Relaxed structures: LiInS2

One point defect at a time was put into LiInS2: S vacancy (site 1 of 2); In vacancy; Li-on-In antisite. The perfect cell has 32 atoms. Its lattice was held, and the atoms relaxed.

LiInS2 (Pna21), relaxed in r2SCAN:
{"group": "Pna2_1", "cell": {"a": 6.934, "b": 8.096, "c": 6.528}, "sites": [["In", "4a", 0.0812, 0.6257, 0.0099], ["Li", "4a", 0.0852, 0.1241, 0.0079], ["S", "4a", 0.0808, 0.6279, 0.3897], ["S", "4a", 0.083, 0.1231, 0.3829]]}

LiInS2 (Pna21), relaxed in r2SCAN+rVV10:
{"group": "Pna2_1", "cell": {"a": 6.9, "b": 8.043, "c": 6.495}, "sites": [["In", "4a", 0.0819, 0.6256, 0.01], ["Li", "4a", 0.0852, 0.124, 0.0079], ["S", "4a", 0.0819, 0.1219, 0.3815], ["S", "4a", 0.0819, 0.629, 0.3909]]}

A neutral S vacancy (site 1 of 2) in LiInS2 (Pna21), 32-atom cell, relaxed in r2SCAN:
31
Lattice="-6.9341 0 -6.5275 6.9341 0 -6.5275 0 -8.0957 -6.5275" pbc="T T T"
S 0.551 -7.071 -17.095
S -0.511 -5.012 -14.077
S -4.012 -7.079 -13.779
S 2.874 -7.093 -13.796
Li 0.535 -7.085 -13.115
Li -2.807 -5.052 -13.115
Li 4.015 -5.086 -13.018
In 0.528 -3.065 -13.017
S 0.64 -7.054 -10.617
S -2.849 -5.096 -10.62
S 4.05 -4.968 -10.578
S 0.528 -2.997 -10.542
S -2.88 -1.003 -10.508
In 6.531 -4.765 -10.1
In -4.069 -7.082 -9.747
In 2.974 -7.015 -9.733
In -0.531 -5.062 -9.709
Li -3.697 -3.068 -9.661
Li 2.806 -3.068 -9.626
Li -0.557 -0.988 -9.626
S -0.603 -5.173 -7.262
S -4.069 -3.05 -7.312
S 6.303 -1.034 -7.32
S 2.73 -3.104 -7.112
S -0.539 -1.178 -7.103
Li 0.578 -7.152 -6.487
In 3.966 -1.065 -6.47
In -2.903 -1.04 -6.447
In 0.447 -3.25 -6.003
S -2.945 -1.072 -3.955
Li -0.715 -0.703 -3.16

A neutral S vacancy (site 1 of 2) in LiInS2 (Pna21), 32-atom cell, relaxed in PBEsol:
31
Lattice="-6.8945 0 -6.4825 6.8945 0 -6.4825 0 -8.0432 -6.4825" pbc="T T T"
S 0.542 -7.038 -16.98
S -0.505 -4.99 -13.978
S -3.992 -7.019 -13.673
S 2.852 -7.033 -13.691
Li 0.531 -7.035 -13.028
Li -2.775 -5.018 -13.03
Li 3.993 -5.046 -12.927
In 0.526 -3.042 -12.923
S 0.637 -7.01 -10.557
S -2.838 -5.057 -10.561
S 4.025 -4.917 -10.508
S 0.528 -2.963 -10.457
S -2.852 -1 -10.425
In 6.497 -4.737 -10.031
In -4.041 -7.038 -9.681
In 2.959 -6.965 -9.666
In -0.532 -5.028 -9.64
Li -3.722 -3.049 -9.622
Li 2.783 -3.049 -9.545
Li -0.557 -0.979 -9.543
S -4.043 -3.039 -7.275
S 6.273 -1.018 -7.283
S -0.603 -5.153 -7.198
S 2.719 -3.092 -7.058
S -0.526 -1.164 -7.047
Li 0.581 -7.112 -6.441
In 3.947 -1.052 -6.425
In -2.889 -1.035 -6.404
In 0.445 -3.232 -5.957
S -2.928 -1.082 -3.919
Li -0.7 -0.717 -3.162

A neutral S vacancy (site 1 of 2) in LiInS2 (Pna21), 32-atom cell, relaxed in r2SCAN+rVV10:
31
Lattice="-6.9003 0 -6.4948 6.9003 0 -6.4948 0 -8.0426 -6.4948" pbc="T T T"
S 0.538 -7.03 -17.012
S -0.515 -4.991 -13.995
S -4.001 -7.024 -13.703
S 2.856 -7.035 -13.72
Li 0.53 -7.036 -13.048
Li -2.789 -5.021 -13.048
Li 3.995 -5.046 -12.952
In 0.53 -3.048 -12.94
S 0.634 -7.009 -10.571
S -2.842 -5.055 -10.576
S 4.033 -4.919 -10.53
S 0.533 -2.964 -10.474
S -2.862 -1.004 -10.45
In 6.506 -4.723 -10.037
In -4.049 -7.04 -9.7
In 2.961 -6.963 -9.685
In -0.535 -5.024 -9.651
Li -3.739 -3.049 -9.644
Li 2.794 -3.047 -9.568
Li -0.558 -0.978 -9.566
S -4.048 -3.041 -7.294
S 6.285 -1.024 -7.301
S -0.603 -5.141 -7.208
S 2.724 -3.09 -7.082
S -0.527 -1.162 -7.07
Li 0.574 -7.109 -6.453
In 3.957 -1.053 -6.441
In -2.89 -1.037 -6.419
In 0.456 -3.22 -5.962
S -2.923 -1.079 -3.932
Li -0.687 -0.737 -3.172

A neutral In vacancy in LiInS2 (Pna21), 32-atom cell, spin-polarized, relaxed in r2SCAN:
31
Lattice="-6.9341 0 -6.5275 6.9341 0 -6.5275 0 -8.0957 -6.5275" pbc="T T T"
S 0.608 -6.852 -17.17
S -0.511 -5.04 -13.912
S 2.902 -7.101 -13.768
S -3.68 -7.258 -13.736
Li 4.025 -5.082 -13.062
Li -2.81 -5.03 -13.043
In 0.578 -3.016 -13.036
Li 0.739 -6.827 -12.862
Li -0.554 -0.831 -10.836
S -2.849 -5.025 -10.592
S 3.895 -5.014 -10.596
S 0.583 -2.947 -10.559
S -2.897 -1.026 -10.573
S 0.575 -7.013 -10.447
Li -4.129 -3.007 -10.096
In 6.217 -4.924 -9.86
In 2.948 -7.124 -9.679
In -4.051 -6.976 -9.698
In -0.567 -4.928 -9.637
Li 2.804 -3.054 -9.504
S -4.083 -3.099 -7.467
S -0.599 -4.988 -7.199
S 2.841 -3.188 -7.178
S 6.402 -0.877 -7.096
In 3.924 -1.186 -6.571
Li 0.851 -6.872 -6.54
S -0.398 -2.366 -6.192
In -2.851 -1.337 -6.248
S 0.196 -2.712 -4.239
S -3.016 -1.026 -3.813
Li -0.721 -0.774 -3.008

A neutral In vacancy in LiInS2 (Pna21), 32-atom cell, spin-polarized, relaxed in PBEsol:
31
Lattice="-6.8945 0 -6.4825 6.8945 0 -6.4825 0 -8.0432 -6.4825" pbc="T T T"
S 0.613 -6.801 -17.079
S -0.526 -5.017 -13.804
S 2.891 -7.041 -13.663
S -3.653 -7.205 -13.625
Li -2.802 -4.99 -12.959
Li 4.011 -5.035 -12.977
In 0.595 -3.008 -12.949
Li 0.731 -6.788 -12.769
Li -0.539 -0.822 -10.801
S -2.826 -4.994 -10.531
S 3.86 -4.966 -10.52
S 0.601 -2.921 -10.479
S -2.862 -1.035 -10.481
S 0.571 -6.977 -10.368
Li -4.151 -2.998 -10.137
In 6.181 -4.894 -9.791
In 2.94 -7.083 -9.606
In -4.022 -6.937 -9.634
In -0.559 -4.891 -9.56
Li 2.783 -3.049 -9.394
S -4.053 -3.089 -7.461
S -0.582 -4.925 -7.128
S 2.758 -3.16 -7.064
S 6.373 -0.868 -7.04
Li 0.856 -6.814 -6.52
In 3.907 -1.173 -6.516
S -0.383 -2.372 -6.158
In -2.832 -1.346 -6.208
S 0.188 -2.677 -4.197
S -3.004 -1.049 -3.769
Li -0.733 -0.756 -2.974

A neutral In vacancy in LiInS2 (Pna21), 32-atom cell, spin-polarized, relaxed in r2SCAN+rVV10:
31
Lattice="-6.9003 0 -6.4948 6.9003 0 -6.4948 0 -8.0426 -6.4948" pbc="T T T"
S 0.606 -6.804 -17.087
S -0.514 -5.017 -13.841
S -3.663 -7.202 -13.662
S 2.876 -7.056 -13.682
Li -2.792 -5.003 -12.975
Li 3.999 -5.046 -13
In 0.589 -3.005 -12.966
Li 0.692 -6.847 -12.817
Li -0.545 -0.819 -10.785
S 3.866 -4.962 -10.552
S -2.834 -4.99 -10.542
S 0.594 -2.913 -10.492
S -2.87 -1.029 -10.502
S 0.564 -6.97 -10.401
Li -4.137 -2.992 -10.093
In 6.185 -4.877 -9.817
In 2.932 -7.074 -9.635
In -4.029 -6.934 -9.641
In -0.562 -4.888 -9.58
Li 2.791 -3.037 -9.438
S -4.056 -3.084 -7.457
S -0.592 -4.945 -7.144
S 2.804 -3.18 -7.119
S 6.379 -0.867 -7.062
Li 0.856 -6.822 -6.508
In 3.911 -1.185 -6.53
S -0.374 -2.319 -6.18
In -2.831 -1.332 -6.223
S 0.211 -2.673 -4.223
S -2.997 -1.035 -3.786
Li -0.718 -0.765 -2.988

A neutral Li-on-In antisite in LiInS2 (Pna21), 32-atom cell, spin-polarized, relaxed in r2SCAN:
32
Lattice="-6.9341 0 -6.5275 6.9341 0 -6.5275 0 -8.0957 -6.5275" pbc="T T T"
S 0.606 -7.13 -17.079
In -0.466 -5.027 -16.329
S -4.097 -7.046 -13.754
S 2.944 -7.05 -13.765
S -0.551 -5.068 -13.833
Li 0.587 -7.074 -13.034
Li -2.877 -5.06 -13.014
In 0.568 -3.047 -12.977
Li 4.06 -5.011 -12.948
S 0.633 -7.091 -10.591
S -2.856 -5.059 -10.559
S 4.075 -4.999 -10.493
S 0.554 -3.039 -10.5
S -2.849 -1.004 -10.486
In -3.998 -7.081 -9.72
In 2.942 -7.06 -9.704
In -0.542 -5.112 -9.668
Li -4.009 -3.03 -9.741
Li 2.834 -3.046 -9.666
Li -0.552 -1.019 -9.688
S 6.321 -1.063 -7.352
S -4.043 -3.034 -7.287
S -0.63 -0.896 -7.286
S -0.563 -5.127 -7.237
S 2.74 -3.07 -7.034
Li 0.304 -2.982 -6.631
Li 0.506 -7.141 -6.49
In -2.901 -0.989 -6.455
In 4.006 -1.046 -6.442
S 0.692 -3.051 -4.17
S -2.906 -1.064 -3.957
Li -0.532 -1.017 -3.322

A neutral Li-on-In antisite in LiInS2 (Pna21), 32-atom cell, spin-polarized, relaxed in PBEsol:
32
Lattice="-6.8945 0 -6.4825 6.8945 0 -6.4825 0 -8.0432 -6.4825" pbc="T T T"
S 0.556 -7.059 -16.948
In -0.534 -4.969 -16.163
S -4.037 -7.017 -13.667
S 2.909 -7.002 -13.667
S -0.57 -5.072 -13.678
Li 0.587 -7.072 -12.937
Li -2.883 -5.01 -12.932
Li 4.076 -5.004 -12.908
In 0.558 -3.021 -12.909
S 0.57 -7.047 -10.505
S -2.872 -5.001 -10.497
S 4.009 -4.989 -10.47
S 0.549 -2.992 -10.439
S -2.864 -1.029 -10.433
In -4.006 -7.024 -9.661
In 2.889 -7.035 -9.659
Li -4.054 -3.014 -9.706
In -0.564 -5.037 -9.588
Li 2.832 -3.017 -9.627
Li -0.578 -1.005 -9.631
S -4.014 -3.041 -7.261
S 6.328 -0.986 -7.267
S -0.531 -5.031 -7.166
S 2.85 -3.054 -7.21
S -0.554 -1.014 -7.226
Li 0.554 -7.028 -6.418
Li 0.548 -3.018 -6.43
In 3.988 -1.061 -6.441
In -2.842 -1.012 -6.436
S 0.574 -2.976 -4.002
S -2.902 -1.043 -3.949
Li -0.575 -1.012 -3.234

A neutral Li-on-In antisite in LiInS2 (Pna21), 32-atom cell, spin-polarized, relaxed in r2SCAN+rVV10:
32
Lattice="-6.9003 0 -6.4948 6.9003 0 -6.4948 0 -8.0426 -6.4948" pbc="T T T"
S 0.598 -7.094 -17.004
In -0.461 -4.991 -16.256
S -0.556 -5.042 -13.765
S -4.086 -6.994 -13.675
S 2.925 -6.991 -13.689
Li 0.588 -7.023 -12.968
Li -2.863 -5.027 -12.955
Li 4.038 -4.974 -12.877
In 0.568 -3.028 -12.91
S 0.627 -7.051 -10.545
S -2.844 -5.016 -10.518
S 4.048 -4.951 -10.443
S 0.56 -3.012 -10.439
S -2.822 -1.004 -10.427
In -3.98 -7.033 -9.672
In 2.928 -7.013 -9.652
Li -3.984 -3.009 -9.696
In -0.542 -5.078 -9.613
Li 2.819 -3.024 -9.594
Li -0.543 -1.011 -9.636
S -4.018 -3.023 -7.263
S 6.291 -1.054 -7.331
S -0.619 -0.882 -7.252
S -0.569 -5.101 -7.186
S 2.711 -3.059 -6.992
Li 0.291 -2.962 -6.605
Li 0.499 -7.102 -6.458
In -2.884 -0.985 -6.418
In 3.985 -1.041 -6.411
S 0.703 -3.021 -4.165
S -2.885 -1.069 -3.926
Li -0.524 -1.016 -3.313
